Relaxed structures: Zn3SeTe2

Biaxial strain was applied to Zn3SeTe2 in the (001) plane. Positive strain is tensile. Indices refer to the conventional cell of the ordered crystal (C222). On the hexagonal axes of the simpler crystal in which Se and Te aren't told apart, (001) is of the type {0001}. The atoms and the rest of the lattice relaxed, so that the only stress is the imposed one.

Zn3SeTe2 (C222), relaxed in HSE06 (VASP):
{"group": "C222", "cell": {"a": 4.267, "b": 7.193, "c": 9.507}, "sites": [["Se", "2b", 0, 0.5, 0], ["Te", "4k", 0.25, 0.25, 0.6741], ["Zn", "2c", 0, 0.5, 0.5], ["Zn", "4k", 0.25, 0.25, 0.1541]]}

Zn3SeTe2 (C222), -1.5% biaxial strain in the (001) plane, relaxed in HSE06 (VASP):
{"group": "C222", "cell": {"a": 4.202, "b": 7.084, "c": 9.618}, "sites": [["Se", "2b", 0, 0.5, 0], ["Te", "4k", 0.25, 0.25, 0.674], ["Zn", "2c", 0, 0.5, 0.5], ["Zn", "4k", 0.25, 0.25, 0.1541]]}

Zn3SeTe2 (C222), -1.5% biaxial strain in the (001) plane, relaxed in PBEsol (GPAW):
{"group": "C222", "cell": {"a": 4.152, "b": 7.002, "c": 9.461}, "sites": [["Se", "2b", 0, 0.5, 0], ["Te", "4k", 0.25, 0.25, 0.6741], ["Zn", "2c", 0, 0.5, 0.5], ["Zn", "4k", 0.25, 0.25, 0.1539]]}

Zn3SeTe2 (C222), -1.5% biaxial strain in the (001) plane, relaxed in r2SCAN (VASP):
{"group": "C222", "cell": {"a": 4.186, "b": 7.067, "c": 9.603}, "sites": [["Se", "2b", 0, 0.5, 0], ["Te", "4k", 0.25, 0.25, 0.674], ["Zn", "2c", 0, 0.5, 0.5], ["Zn", "4k", 0.25, 0.25, 0.1538]]}

Zn3SeTe2 (C222), -0.75% biaxial strain in the (001) plane, relaxed in HSE06 (VASP):
{"group": "C222", "cell": {"a": 4.234, "b": 7.138, "c": 9.564}, "sites": [["Se", "2b", 0, 0.5, 0], ["Te", "4k", 0.25, 0.25, 0.6741], ["Zn", "2c", 0, 0.5, 0.5], ["Zn", "4k", 0.25, 0.25, 0.1541]]}

Zn3SeTe2 (C222), -0.75% biaxial strain in the (001) plane, relaxed in PBEsol (GPAW):
{"group": "C222", "cell": {"a": 4.184, "b": 7.056, "c": 9.398}, "sites": [["Se", "2b", 0, 0.5, 0], ["Te", "4k", 0.25, 0.25, 0.6742], ["Zn", "2c", 0, 0.5, 0.5], ["Zn", "4k", 0.25, 0.25, 0.1539]]}

Zn3SeTe2 (C222), -0.75% biaxial strain in the (001) plane, relaxed in r2SCAN (VASP):
{"group": "C222", "cell": {"a": 4.218, "b": 7.12, "c": 9.548}, "sites": [["Se", "2b", 0, 0.5, 0], ["Te", "4k", 0.25, 0.25, 0.674], ["Zn", "2c", 0, 0.5, 0.5], ["Zn", "4k", 0.25, 0.25, 0.1538]]}

Zn3SeTe2 (C222), +0.75% biaxial strain in the (001) plane, relaxed in HSE06 (VASP):
{"group": "C222", "cell": {"a": 4.298, "b": 7.246, "c": 9.447}, "sites": [["Se", "2b", 0, 0.5, 0], ["Te", "4k", 0.25, 0.25, 0.6741], ["Zn", "2c", 0, 0.5, 0.5], ["Zn", "4k", 0.25, 0.25, 0.1541]]}

Zn3SeTe2 (C222), +0.75% biaxial strain in the (001) plane, relaxed in PBEsol (GPAW):
{"group": "C222", "cell": {"a": 4.247, "b": 7.162, "c": 9.274}, "sites": [["Se", "2b", 0, 0.5, 0], ["Te", "4k", 0.25, 0.25, 0.6742], ["Zn", "2c", 0, 0.5, 0.5], ["Zn", "4k", 0.25, 0.25, 0.1538]]}

Zn3SeTe2 (C222), +0.75% biaxial strain in the (001) plane, relaxed in r2SCAN (VASP):
{"group": "C222", "cell": {"a": 4.282, "b": 7.228, "c": 9.437}, "sites": [["Se", "2b", 0, 0.5, 0], ["Te", "4k", 0.25, 0.25, 0.674], ["Zn", "2c", 0, 0.5, 0.5], ["Zn", "4k", 0.25, 0.25, 0.154]]}

Zn3SeTe2 (C222), +1.5% biaxial strain in the (001) plane, relaxed in HSE06 (VASP):
{"group": "C222", "cell": {"a": 4.33, "b": 7.3, "c": 9.39}, "sites": [["Se", "2b", 0, 0.5, 0], ["Te", "4k", 0.25, 0.25, 0.6741], ["Zn", "2c", 0, 0.5, 0.5], ["Zn", "4k", 0.25, 0.25, 0.1541]]}

Zn3SeTe2 (C222), +1.5% biaxial strain in the (001) plane, relaxed in PBEsol (GPAW):
{"group": "C222", "cell": {"a": 4.278, "b": 7.216, "c": 9.213}, "sites": [["Se", "2b", 0, 0.5, 0], ["Te", "4k", 0.25, 0.25, 0.6742], ["Zn", "2c", 0, 0.5, 0.5], ["Zn", "4k", 0.25, 0.25, 0.1538]]}

Zn3SeTe2 (C222), +1.5% biaxial strain in the (001) plane, relaxed in r2SCAN (VASP):
{"group": "C222", "cell": {"a": 4.314, "b": 7.282, "c": 9.38}, "sites": [["Se", "2b", 0, 0.5, 0], ["Te", "4k", 0.25, 0.25, 0.674], ["Zn", "2c", 0, 0.5, 0.5], ["Zn", "4k", 0.25, 0.25, 0.154]]}

Zn3SeTe2 (C222), +1.5% biaxial strain in the (001) plane, other dimensions held, relaxed in HSE06 (VASP):
{"group": "C222", "cell": {"a": 4.33, "b": 7.3, "c": 9.507}, "sites": [["Se", "2b", 0, 0.5, 0], ["Te", "4k", 0.25, 0.25, 0.674], ["Zn", "2c", 0, 0.5, 0.5], ["Zn", "4k", 0.25, 0.25, 0.1543]]}

Zn3SeTe2 (C222), +1.5% biaxial strain in the (001) plane, other dimensions held, relaxed in PBEsol (GPAW):
{"group": "C222", "cell": {"a": 4.278, "b": 7.216, "c": 9.336}, "sites": [["Se", "2b", 0, 0.5, 0], ["Te", "4k", 0.25, 0.25, 0.6741], ["Zn", "2c", 0, 0.5, 0.5], ["Zn", "4k", 0.25, 0.25, 0.154]]}

Zn3SeTe2 (C222), +1.5% biaxial strain in the (001) plane, other dimensions held, relaxed in r2SCAN (VASP):
{"group": "C222", "cell": {"a": 4.314, "b": 7.282, "c": 9.493}, "sites": [["Se", "2b", 0, 0.5, 0], ["Te", "4k", 0.25, 0.25, 0.674], ["Zn", "2c", 0, 0.5, 0.5], ["Zn", "4k", 0.25, 0.25, 0.1539]]}
